Cubic YTaMo4 from first principles

This crystal was built from YTaW4 (F-43m; itself made from ZrMo2 by substitution) by replacing W by Mo.

Method
The geometry is from PBEsol (VASP, 450 eV cutoff) under symmetry constraints. Single-point runs followed with r2SCAN (VASP). Values from the machine-learned potential MACE-MPA-0 follow a separate relaxation.

Computing times, on virtual CPUs of a shared server
Method | k-points | One run
PBEsol (VASP) | 9×9×9 | 92 s on 1 CPU
r2SCAN (VASP) | 9×9×9 | 2.7 min on 2 CPUs
MACE-MPA-0 | n/a | under 1 s on 1 CPU
One run is the wall time to compute the 6-atom cell from scratch, at fixed geometry with those k-points, plus any analysis of its bands, orbitals and charges, which differs between methods.

The density of states is a broadened average over interpolated bands, and can be 20% or more from the value at the Fermi level itself.

Structure
The crystal is cubic (F-43m). Its primitive cell in POSCAR format:
YTaMo4
1.0
0 -3.7676 -3.7676
-3.7676 -3.7676 0
-3.7676 0 -3.7676
Y Ta Mo
1 1 4
Direct
0.5 0.5 0.5
0.75 0.75 0.75
0.6256 0.1248 0.1248
0.1248 0.1248 0.1248
0.1248 0.6256 0.1248
0.1248 0.1248 0.6256

Properties
Formation energy (eV/atom): PBEsol gives 0.092, MACE-MPA-0 gives 0.083
Volume per atom (Å³): PBEsol gives 17.83, MACE-MPA-0 gives 18.27
Bulk modulus (GPa): MACE-MPA-0 gives 171
Density of states within 0.4 eV of E_F (states/eV per atom): PBEsol gives 0.62, r2SCAN gives 0.55

It has no band gap in PBEsol, and the states at the Fermi level are mainly Mo d.

Stability
At 0 K, MACE-MPA-0 finds no imaginary vibration in a supercell of 48 atoms. In PBEsol it is unstable against its elements.